Relaxed structures: NbMoN2

Biaxial strain was applied to NbMoN2 in the (001) plane. Positive strain is tensile. Indices refer to the conventional cell of the ordered crystal (Pmm2). On the hexagonal axes of the simpler crystal in which Mo and Nb aren't told apart, (001) is of the type {10-10}. The atoms and the rest of the lattice relaxed, so that the only stress is the imposed one.

NbMoN2 (Pmm2), -1.2% biaxial strain in the (001) plane, relaxed in PBEsol (GPAW):
{"group": "Pmm2", "cell": {"a": 2.799, "b": 2.851, "c": 5.037}, "sites": [["Mo", "1d", 0.5, 0.5, 0.501], ["N", "1a", 0, 0, 0.6652], ["N", "1b", 0, 0.5, 0.1684], ["Nb", "1c", 0.5, 0, 0.9987]]}

NbMoN2 (Pmm2), -2.4% biaxial strain in the (001) plane, relaxed in PBEsol (GPAW):
{"group": "Pmm2", "cell": {"a": 2.765, "b": 2.817, "c": 5.077}, "sites": [["Mo", "1d", 0.5, 0.5, 0.5], ["N", "1a", 0, 0, 0.6656], ["N", "1b", 0, 0.5, 0.1697], ["Nb", "1c", 0.5, 0, 0.9981]]}

NbMoN2 (Pmm2), -3.6% biaxial strain in the (001) plane, relaxed in PBEsol (GPAW):
{"group": "Pmm2", "cell": {"a": 2.731, "b": 2.782, "c": 5.119}, "sites": [["Mo", "1d", 0.5, 0.5, 0.499], ["N", "1a", 0, 0, 0.666], ["N", "1b", 0, 0.5, 0.171], ["Nb", "1c", 0.5, 0, 0.9974]]}

NbMoN2 (Pmm2), -3.6% biaxial strain in the (001) plane, other dimensions held, relaxed in PBEsol (GPAW):
{"group": "Pmm2", "cell": {"a": 2.731, "b": 2.782, "c": 5.001}, "sites": [["Mo", "1d", 0.5, 0.5, 0.4995], ["N", "1a", 0, 0, 0.6655], ["N", "1b", 0, 0.5, 0.1704], ["Nb", "1c", 0.5, 0, 0.9979]]}
